Relaxed structures: TaWTe4

In TaWTe4, one Te atom in 16 (next to 3 W) was replaced by As or Sb. All runs used one cell of 24 atoms, in which the atoms and the lattice relaxed.

As substituting for Te (next to 3 W) in TaWTe4 (P-6m2), 1 in 16, relaxed in rev-vdW-DF2 (VASP):
{"group": "P3m1", "cell": {"a": 7.198, "c": 13.753}, "sites": [["As", "1a", 0, 0, 0.8823], ["Ta", "1a", 0, 0, 0.4996], ["Ta", "3d", 0.51, 0.0201, 0.5014], ["Te", "1a", 0, 0, 0.1319], ["Te", "1b", "1/3", "2/3", 0.3741], ["Te", "1b", "1/3", "2/3", 0.6288], ["Te", "3d", 0.0002, 0.5001, 0.1267], ["Te", "3d", 0.3292, 0.1646, 0.6391], ["Te", "3d", 0.3323, 0.1661, 0.3632], ["Te", "3d", 0.5006, 0.0011, 0.8682], ["W", "1b", "1/3", "2/3", 0.997], ["W", "3d", 0.3239, 0.1619, 0.9969]]}

Sb substituting for Te (next to 3 W) in TaWTe4 (P-6m2), 1 in 16, relaxed in rev-vdW-DF2 (VASP):
{"group": "P3m1", "cell": {"a": 7.227, "c": 13.74}, "sites": [["Sb", "1a", 0, 0, 0.8686], ["Ta", "1a", 0, 0, 0.4999], ["Ta", "3d", 0.5104, 0.0208, 0.5011], ["Te", "1a", 0, 0, 0.1267], ["Te", "1b", "1/3", "2/3", 0.3745], ["Te", "1b", "1/3", "2/3", 0.6278], ["Te", "3d", 0.0013, 0.5007, 0.1299], ["Te", "3d", 0.329, 0.1645, 0.6384], ["Te", "3d", 0.3318, 0.1659, 0.3631], ["Te", "3d", 0.5, 0.0001, 0.8692], ["W", "1b", "1/3", "2/3", 0.9991], ["W", "3d", 0.3366, 0.1683, 0.9994]]}
